Relaxed structures: HfTaC2

In HfTaC2, every Hf atom was replaced by Ti or Nb. Each began in the structure of HfTaC2, and the atoms and the lattice relaxed within its symmetry.

HfTaC2 (P4/mmm), relaxed in LAK (VASP):
{"group": "P4/mmm", "cell": {"a": 3.233, "c": 4.562}, "sites": [["C", "1b", 0, 0, 0.5], ["C", "1c", 0.5, 0.5, 0], ["Hf", "1a", 0, 0, 0], ["Ta", "1d", 0.5, 0.5, 0.5]]}

HfTaC2 (P4/mmm), relaxed in AM05 (SIESTA):
{"group": "P4/mmm", "cell": {"a": 3.193, "c": 4.506}, "sites": [["C", "1b", 0, 0, 0.5], ["C", "1c", 0.5, 0.5, 0], ["Hf", "1a", 0, 0, 0], ["Ta", "1d", 0.5, 0.5, 0.5]]}

TiTaC2 (P4/mmm), relaxed in r2SCAN (VASP):
{"group": "P4/mmm", "cell": {"a": 3.118, "c": 4.402}, "sites": [["C", "1b", 0, 0, 0.5], ["C", "1c", 0.5, 0.5, 0], ["Ta", "1d", 0.5, 0.5, 0.5], ["Ti", "1a", 0, 0, 0]]}

NbTaC2 (P4/mmm), relaxed in LAK (VASP):
{"group": "P4/mmm", "cell": {"a": 3.193, "c": 4.519}, "sites": [["C", "1b", 0, 0, 0.5], ["C", "1c", 0.5, 0.5, 0], ["Nb", "1a", 0, 0, 0], ["Ta", "1d", 0.5, 0.5, 0.5]]}

NbTaC2 (P4/mmm), relaxed in AM05 (SIESTA):
{"group": "P4/mmm", "cell": {"a": 3.141, "c": 4.439}, "sites": [["C", "1b", 0, 0, 0.5], ["C", "1c", 0.5, 0.5, 0], ["Nb", "1a", 0, 0, 0], ["Ta", "1d", 0.5, 0.5, 0.5]]}

NbTaC2 (P4/mmm), held on the lattice of HfTaC2, relaxed in r2SCAN (VASP):
{"group": "P4/mmm", "cell": {"a": 3.214, "c": 4.535}, "sites": [["C", "1b", 0, 0, 0.5], ["C", "1c", 0.5, 0.5, 0], ["Nb", "1a", 0, 0, 0], ["Ta", "1d", 0.5, 0.5, 0.5]]}

NbTaC2 (P4/mmm), held on the lattice of HfTaC2, relaxed in PBEsol (VASP):
{"group": "P4/mmm", "cell": {"a": 3.196, "c": 4.51}, "sites": [["C", "1b", 0, 0, 0.5], ["C", "1c", 0.5, 0.5, 0], ["Nb", "1a", 0, 0, 0], ["Ta", "1d", 0.5, 0.5, 0.5]]}

NbTaC2 (P4/mmm), held on the lattice of HfTaC2, relaxed in LDA (GPAW):
{"group": "P4/mmm", "cell": {"a": 3.176, "c": 4.482}, "sites": [["C", "1b", 0, 0, 0.5], ["C", "1c", 0.5, 0.5, 0], ["Nb", "1a", 0, 0, 0], ["Ta", "1d", 0.5, 0.5, 0.5]]}
